Relaxed structures: ZrV2

In ZrV2, every V atom was replaced by Mn or Ta. Each began in the structure of ZrV2, and the atoms and the lattice relaxed within its symmetry.

ZrMn2 (Fd-3m), spin-polarized, relaxed in PBE (GPAW):
{"group": "Fd-3m", "origin": 2, "cell": {"a": 7.017}, "sites": [["Mn", "16c", 0, 0, 0], ["Zr", "8b", 0.125, 0.125, 0.625]]}

ZrTa2 (Fd-3m), relaxed in PBE (GPAW):
{"group": "Fd-3m", "origin": 2, "cell": {"a": 7.876}, "sites": [["Ta", "16c", 0, 0, 0], ["Zr", "8b", 0.125, 0.125, 0.625]]}

ZrMn2 (Fd-3m), held on the lattice of ZrV2, spin-polarized, relaxed in PBE (GPAW):
{"group": "Fd-3m", "origin": 2, "cell": {"a": 7.357}, "sites": [["Mn", "16c", 0, 0, 0], ["Zr", "8b", 0.125, 0.125, 0.625]]}
